Relaxed structures: TaNb3Co8

In TaNb3Co8, the spins of the Co atoms were started parallel, alternating in sign from one plane of Co to the next, or absent. The atoms, the lattice and the sizes of the moments relaxed in each state.

TaNb3Co8 (P3m1), spins alternating (11-20) planes, relaxed in PBEsol (VASP):
{"group": "P3m1", "cell": {"a": 4.7, "c": 7.647}, "sites": [["Co", "1b", "1/3", "2/3", 0.0004], ["Co", "1b", "1/3", "2/3", 0.5005], ["Co", "3d", 0.1652, 0.3305, 0.7506], ["Co", "3d", 0.5013, 0.0025, 0.2496], ["Nb", "1a", 0, 0, 0.4352], ["Nb", "1c", "2/3", "1/3", 0.5646], ["Nb", "1c", "2/3", "1/3", 0.9336], ["Ta", "1a", 0, 0, 0.0651]]}

TaNb3Co8 (P3m1), no spin, relaxed in PBEsol (VASP):
{"group": "P3m1", "cell": {"a": 4.695, "c": 7.657}, "sites": [["Co", "1a", 0, 0, 0.0004], ["Co", "1a", 0, 0, 0.5005], ["Co", "3d", 0.1678, 0.3356, 0.7506], ["Co", "3d", 0.3352, 0.1676, 0.2496], ["Nb", "1b", "1/3", "2/3", 0.4344], ["Nb", "1c", "2/3", "1/3", 0.5652], ["Nb", "1c", "2/3", "1/3", 0.9334], ["Ta", "1b", "1/3", "2/3", 0.0655]]}
